Relaxed structures: Cu2O

One point defect at a time was put into Cu2O: Cu vacancy; O interstitial; F interstitial. The perfect cell has 24 atoms. Its lattice was held, and the atoms relaxed.

A neutral F interstitial in Cu2O (Pn-3m), 24-atom cell, spin-polarized, relaxed in PBEsol (Quantum ESPRESSO):
{"group": "I-42m", "cell": {"a": 8.447, "c": 8.447}, "sites": [["Cu", "8i", 0.1281, 0.1281, 0.3289], ["Cu", "8i", 0.1362, 0.1362, 0.893], ["Cu", "16j", 0.1227, 0.3679, 0.627], ["F", "2b", 0, 0, 0.5], ["O", "4d", 0, 0.5, 0.25], ["O", "4e", 0, 0, 0.1997], ["O", "8i", 0.2306, 0.2306, 0.496]]}
